Relaxed structures: TiTaWMo

Films of TiTaWMo with (010) faces were cut to different thicknesses. Each has the bulk's composition, and bare surfaces. Indices refer to the conventional cell of the ordered crystal (Cmm2). The in-plane lattice was held at the bulk's, and all atoms relaxed.

The (010) surface of TiTaWMo (Cmm2), 4.5 Å film, relaxed in LDA (Quantum ESPRESSO):
8
Lattice="3.1585 0 0 0 8.7435 0 0 0 15.2646" pbc="T T F"
Mo 1.579 0.028 6.519
Ti 0 2.034 6.537
Ta 0 6.699 6.52
W 1.579 4.354 6.712
W 0 4.354 8.553
Mo 0 0.028 8.745
Ti 1.579 2.034 8.728
Ta 1.579 6.699 8.745

The (010) surface of TiTaWMo (Cmm2), 6.8 Å film, relaxed in LDA (Quantum ESPRESSO):
12
Lattice="3.1585 0 0 0 8.7435 0 0 0 17.5291" pbc="T T F"
Ti 0 2.163 6.512
Ta 0 6.58 6.455
Mo 1.579 0 6.605
W 1.579 4.374 6.648
Mo 0 0.011 8.765
Ti 1.579 2.158 8.765
W 0 4.357 8.765
Ta 1.579 6.585 8.765
Mo 1.579 0 10.924
W 1.579 4.374 10.881
Ti 0 2.163 11.018
Ta 0 6.58 11.074

The (010) surface of TiTaWMo (Cmm2), 9.1 Å film, relaxed in LDA (Quantum ESPRESSO):
16
Lattice="3.1585 0 0 0 8.7435 0 0 0 19.7937" pbc="T T F"
Ti 0 2.172 6.509
Ta 0 6.568 6.494
Mo 1.579 0.017 6.651
W 1.579 4.358 6.683
Ti 1.579 2.164 8.739
Ta 1.579 6.578 8.738
Mo 0 0.032 8.786
W 0 4.342 8.793
Mo 1.579 0.032 11.008
W 1.579 4.342 11.001
Ti 0 2.164 11.055
Ta 0 6.578 11.055
Mo 0 0.017 13.143
W 0 4.358 13.11
Ti 1.579 2.172 13.284
Ta 1.579 6.568 13.3
